Ta3Mo3CN5 (P2)

This crystal was built from MoN (P-6m2) by making a 3 + 3 superlattice of Mo and Ta (10-10) planes, then rearranging the Ta and Mo atoms into a pattern of space group Pmm2, then replacing 16.7% of the N by C in an ordered pattern.

The geometry is from r2SCAN (our DFT code, 500 eV cutoff) under symmetry constraints. Values from the hybrid HSE06 (our DFT code) and the machine-learned potential PET-OMAD-S follow a separate relaxation.

Computing times, on virtual CPUs of a shared AMD EPYC server
Method | k-points | One run
r2SCAN (our DFT code) | 9×7×6 | 2.6 min on 1 CPU
OFR2 (VASP) | 9×7×6 | not given
HSE06 (our DFT code) | 9×7×6 | 2.1 min on 8 CPUs
PET-OMAD-S | n/a | under 1 s on 1 CPU
One run is the wall time to compute the 12-atom cell from scratch, at fixed geometry with those k-points, plus any analysis of its bands, orbitals and charges, which differs between methods.

The formation energy's elemental references include diamond-cubic C. HSE06 tends to make a metal's bands too wide and its moments too large, so a GGA is often nearer to measurement. The density of states is a broadened average over interpolated bands, and can be 20% or more from the value at the Fermi level itself.

data_Ta3Mo3CN5
_symmetry_space_group_name_H-M 'P2'
_symmetry_Int_Tables_number 3
_cell_length_a 4.082
_cell_length_b 5.037
_cell_length_c 6.405
_cell_angle_alpha 90
_cell_angle_beta 107.11
_cell_angle_gamma 90
loop_
_atom_site_label
_atom_site_fract_x
_atom_site_fract_y
_atom_site_fract_z
C1 0.5 0.1639 0
N1 0.1685 0.1559 0.3344
N2 0.1648 0.6605 0.8316
N3 0.5 0.6585 0.5
Ta1 0.3325 0.9914 0.6672
Ta2 0 0.9922 0
Mo1 0.3347 0.4939 0.1668
Mo2 0 0.4938 0.5

Formation energy (eV/atom): r2SCAN gives −0.837, HSE06 gives −0.759, PET-OMAD-S gives −0.891
Volume per atom (Å³): r2SCAN gives 10.49, HSE06 gives 10.33, PET-OMAD-S gives 10.32
Bulk modulus (GPa): r2SCAN gives 360, PET-OMAD-S gives 331
Density of states within 0.4 eV of E_F (states/eV per atom): r2SCAN gives 0.31, HSE06 gives 0.25

It has no band gap in r2SCAN, and the states at the Fermi level are mainly Mo d and Ta d. It has none in HSE06 either.

At 0 K, PBEsol in our DFT code finds no imaginary vibration at the zone centre. Its r2SCAN energy of mixing from TaMoN2 and TaMoC2 in the Pmm2 structure is −65 meV/atom.